Relaxed structures: TaWS4

Biaxial strain was applied to a sheet of TaWS4 in its plane. Positive strain is tensile. Only the atoms relaxed in the strained cells.

A sheet of TaWS4, relaxed in PBE (CP2K):
6
Lattice="5.6661 0 0 0 3.2623 0 0 0 16.1472" pbc="T T F"
S 0.971 0 6.533
S 3.757 1.631 6.508
Ta 4.703 0 8.074
W 1.905 1.631 8.074
S 0.971 0 9.615
S 3.757 1.631 9.639

A sheet of TaWS4, +1.5% biaxial strain in its plane, relaxed in PBEsol (our DFT code):
6
Lattice="5.6984 0 0 0 3.2785 0 0 0 16.1472" pbc="T T F"
S 3.775 1.639 6.529
S 0.979 0 6.555
Ta 4.731 0 8.074
W 1.916 1.639 8.074
S 0.979 0 9.592
S 3.775 1.639 9.618

A sheet of TaWS4, +3% biaxial strain in its plane, relaxed in PBEsol (our DFT code):
6
Lattice="5.7826 0 0 0 3.327 0 0 0 16.1472" pbc="T T F"
S 3.829 1.663 6.545
S 0.996 0 6.572
Ta 4.8 0 8.074
W 1.945 1.663 8.074
S 0.996 0 9.575
S 3.829 1.663 9.602

A sheet of TaWS4, +4.5% biaxial strain in its plane, relaxed in PBEsol (our DFT code):
6
Lattice="5.8668 0 0 0 3.3754 0 0 0 16.1472" pbc="T T F"
S 1.012 0 6.588
S 3.883 1.688 6.561
Ta 4.869 0 8.074
W 1.973 1.688 8.074
S 1.012 0 9.56
S 3.883 1.688 9.586

A sheet of TaWS4, +4.5% biaxial strain in its plane, relaxed in r2SCAN (our DFT code):
6
Lattice="5.9369 0 0 0 3.4113 0 0 0 16.1472" pbc="T T F"
S 1.023 0 6.592
S 3.932 1.706 6.564
Ta 4.922 0 8.074
W 2 1.706 8.074
S 1.023 0 9.556
S 3.932 1.706 9.584

A sheet of TaWS4, +4.5% biaxial strain in its plane, relaxed in PBE (CP2K):
6
Lattice="5.9208 0 0 0 3.4092 0 0 0 16.1472" pbc="T T F"
S 1.02 0 6.577
S 3.921 1.705 6.552
Ta 4.912 0 8.074
W 1.992 1.705 8.074
S 1.02 0 9.57
S 3.921 1.705 9.595
